Relaxed structures: Mn2FePdNi8

One point defect at a time was put into Mn2FePdNi8: Ni vacancy (site 3 of 5); Ni vacancy (site 4 of 5). The perfect cell has 24 atoms. Its lattice was held, and the atoms relaxed.

A neutral Ni vacancy (site 3 of 5) in Mn2FePdNi8 (Amm2), 24-atom cell, spin-polarized, relaxed in r2SCAN:
23
Lattice="3.553 5.084 0 -3.553 5.084 0 0 -2.542 7.6378" pbc="T T T"
Mn 0 5.082 0.01
Ni -1.78 3.841 1.333
Ni 1.78 3.841 1.333
Ni -1.775 6.328 1.333
Ni 1.775 6.328 1.333
Ni 0 -0.019 2.577
Mn 0 2.543 2.584
Ni 0 5.103 2.586
Mn 0 7.625 2.69
Ni -1.746 1.247 3.846
Ni 1.746 1.247 3.846
Ni -1.745 3.836 3.846
Ni 1.745 3.836 3.846
Fe 0 -0.055 5.027
Fe 0 5.137 5.042
Ni 0 2.54 5.079
Ni -1.771 1.289 6.268
Ni 1.771 1.289 6.268
Ni -1.766 3.796 6.268
Ni 1.766 3.796 6.268
Pd 0 -0.009 7.605
Pd 0 5.094 7.629
Mn 0 7.628 7.591

A neutral Ni vacancy (site 3 of 5) in Mn2FePdNi8 (Amm2), 24-atom cell, spin-polarized, relaxed in PBEsol:
23
Lattice="3.5245 5.0293 0 -3.5245 5.0293 0 0 -2.5147 7.5595" pbc="T T T"
Mn 0 5.029 0.009
Pd 0 7.553 -0.001
Ni -1.764 3.8 1.315
Ni 1.764 3.8 1.315
Ni -1.763 6.259 1.315
Ni 1.763 6.259 1.315
Ni 0 -0.019 2.545
Mn 0 2.515 2.558
Ni 0 5.048 2.556
Mn 0 7.544 2.664
Ni -1.74 1.242 3.801
Ni 1.74 1.242 3.801
Ni -1.738 3.786 3.802
Ni 1.738 3.786 3.802
Fe 0 -0.059 4.975
Ni 0 2.513 5.026
Fe 0 5.087 4.991
Ni -1.761 1.282 6.214
Ni 1.761 1.282 6.214
Ni -1.757 3.748 6.215
Ni 1.757 3.748 6.215
Pd 0 -0.009 7.533
Mn 0 7.545 7.504

A neutral Ni vacancy (site 4 of 5) in Mn2FePdNi8 (Amm2), 24-atom cell, spin-polarized, relaxed in r2SCAN:
23
Lattice="3.553 5.084 0 -3.553 5.084 0 0 -2.542 7.6378" pbc="T T T"
Mn 0.005 5.079 0.006
Mn 3.548 5.079 0.006
Ni -1.777 6.273 1.306
Ni 1.777 6.322 1.34
Ni -1.777 3.806 1.354
Ni 1.777 3.825 1.352
Ni 0.013 -0.036 2.573
Mn 0.081 2.478 2.639
Ni -0.013 5.048 2.573
Mn -0.081 7.562 2.639
Ni -1.777 1.276 3.832
Ni -1.777 3.816 3.815
Ni 1.777 3.892 3.868
Fe 0.045 0.054 5.002
Fe -0.045 5.138 5.002
Ni 0.005 2.576 5.101
Ni -0.005 7.66 5.101
Ni 1.777 1.31 6.242
Ni -1.777 1.292 6.283
Ni -1.777 3.82 6.263
Ni 1.777 3.815 6.281
Pd 0.011 0 7.62
Pd -0.011 5.084 7.62

A neutral Ni vacancy (site 4 of 5) in Mn2FePdNi8 (Amm2), 24-atom cell, spin-polarized, relaxed in PBEsol:
23
Lattice="3.5245 5.0293 0 -3.5245 5.0293 0 0 -2.5147 7.5595" pbc="T T T"
Mn 0.006 5.027 0.007
Mn 3.519 5.027 0.007
Ni -1.762 3.772 1.335
Ni 1.762 3.781 1.332
Ni -1.762 6.216 1.303
Ni 1.762 6.256 1.325
Ni 0.01 -0.033 2.545
Ni -0.01 4.997 2.545
Mn 0.08 2.452 2.614
Mn -0.08 7.481 2.614
Ni -1.762 1.259 3.792
Ni -1.762 3.777 3.77
Ni 1.762 3.826 3.822
Fe 0.052 0.053 4.945
Fe -0.052 5.082 4.945
Ni 0.005 2.546 5.041
Ni -0.005 7.575 5.041
Ni -1.762 1.283 6.228
Ni 1.762 1.297 6.188
Ni -1.762 3.775 6.208
Ni 1.762 3.774 6.22
Pd 0.008 0.001 7.546
Pd -0.008 5.03 7.546
